Computed properties of MoTi3N4 (Pmmm)

MoTi3N4 was modelled from HfTi3N4 (Pmmm; itself made from TiN by substitution) by replacing Hf by Mo.

The geometry is from r2SCAN (our DFT code, 500 eV cutoff) under symmetry constraints. Single-point runs followed with the hybrid HSE06 (our DFT code). Values from PBEsol (our DFT code) and the machine-learned potential MACE-MPA-0 follow a separate relaxation.

Computing times, on virtual CPUs of a shared AMD EPYC server
Method | k-points | One run
r2SCAN (our DFT code) | 11×8×6 | 36 s on 1 CPU
PBEsol (our DFT code) | 11×8×6 | 29 s on 1 CPU
MS-PBEl (VASP) | 11×8×6 | not given
r2SCAN+SOC (our DFT code) | 11×8×6 | 91 s on 1 CPU
HSE06 (our DFT code) | 9×7×5 | 58 s on 2 CPUs
HISS (our DFT code) | 9×7×5 | 63 s on 2 CPUs
MACE-MPA-0 | n/a | under 1 s on 1 CPU
One run is the wall time to compute the 8-atom cell from scratch, at fixed geometry with those k-points, plus any analysis of its bands, orbitals and charges, which differs between methods.

A machine-learned potential finds that this structure, once disturbed, distorts and gains at least 14 meV per atom. HSE06 tends to make a metal's bands too wide and its moments too large, so a GGA is often nearer to measurement. The density of states is a broadened average over interpolated bands, and can be 20% or more from the value at the Fermi level itself.

data_MoTi3N4
_symmetry_space_group_name_H-M 'Pmmm'
_symmetry_Int_Tables_number 47
_cell_length_a 2.988
_cell_length_b 4.263
_cell_length_c 6.039
_cell_angle_alpha 90
_cell_angle_beta 90
_cell_angle_gamma 90
loop_
_atom_site_label
_atom_site_fract_x
_atom_site_fract_y
_atom_site_fract_z
N1 0 0.5 0.2609
N2 0.5 0 0
N3 0.5 0 0.5
Ti1 0 0 0.2503
Ti2 0.5 0.5 0.5
Mo1 0.5 0.5 0

Property | r2SCAN | HSE06 | PBEsol | MACE-MPA-0
Formation energy (eV/atom) | −1.524 | n/a | −1.533 | −1.411
Volume per atom (Å³) | 9.61 | n/a | 9.42 | 9.64
Bulk modulus (GPa) | n/a | n/a | 318 | 287
Density of states at E_F (states/eV per atom) | 0.50 | 0.41 | 0.50 | n/a
Shear modulus (GPa) | n/a | n/a | 161 | 122
Debye temperature from elasticity (K) | n/a | n/a | 780 | 686

It has no band gap in r2SCAN, and the states at the Fermi level are mainly Ti d and Mo d. It has none in HSE06 or HISS either.

At 0 K, MACE-MPA-0 finds it unstable, with imaginary vibration in a supercell of 32 atoms (down to 68i cm⁻¹).